V5B2C (I4/mcm)

The starting structure is a calculated one from the Alexandria database (agm003477595).

How was it computed?
r2SCAN: meta-GGA DFT (our DFT code), gave the structure
PBEsol: plane-wave DFT (our DFT code), relaxed for itself
PET-OMAD-S: machine-learned potential, relaxed for itself
HSE06: hybrid DFT (our DFT code), relaxed for itself

Computing times, on virtual CPUs of a shared AMD EPYC server
Method | k-points | One run
r2SCAN (our DFT code) | 8×8×8 | 74 s on 1 CPU
r2SCAN (VASP) | 8×8×8 | not given
PBEsol (our DFT code) | 8×8×8 | 53 s on 1 CPU
rMS-RPBEl (VASP) | 8×8×8 | not given
r2SCAN+D3(BJ) (our DFT code) | 8×8×8 | 60 s on 1 CPU
HSE06 (our DFT code) | 8×8×8 | 59 s on 16 CPUs
PET-OMAD-S | n/a | under 1 s on 1 CPU
One run is the wall time to compute the 16-atom cell from scratch, at fixed geometry with those k-points, plus any analysis of its bands, orbitals and charges, which differs between methods.

The formation energy's elemental references include diamond-cubic C. HSE06 tends to make a metal's bands too wide and its moments too large, so a GGA is often nearer to measurement. The density of states is a broadened average over interpolated bands, and can be 20% or more from the value at the Fermi level itself.

Where are the atoms?
The crystal is tetragonal, I4/mcm (No. 140), with a = 5.550 Å, c = 10.208 Å. Its sites are B 8h (0.115, 0.385, 0); C 4a (0, 0, 1/4); V 4c (0, 0, 0), 16l (0.327, 0.173, 0.1458).

What is known of its stability?
At 0 K, PBEsol finds no imaginary vibration at the zone centre.

What does the calculation predict?
Property | Method and value
Formation energy (eV/atom) | r2SCAN gives −0.635, PBEsol gives −0.612, PET-OMAD-S gives −0.609, HSE06 gives −0.716
Bulk modulus (GPa) | PBEsol gives 279, PET-OMAD-S gives 257, HSE06 gives 296
Density of states within 0.4 eV of E_F (states/eV per atom) | r2SCAN gives 0.45, PBEsol gives 0.50, HSE06 gives 0.32
Shear modulus (GPa) | PBEsol gives 207, PET-OMAD-S gives 183, HSE06 gives 227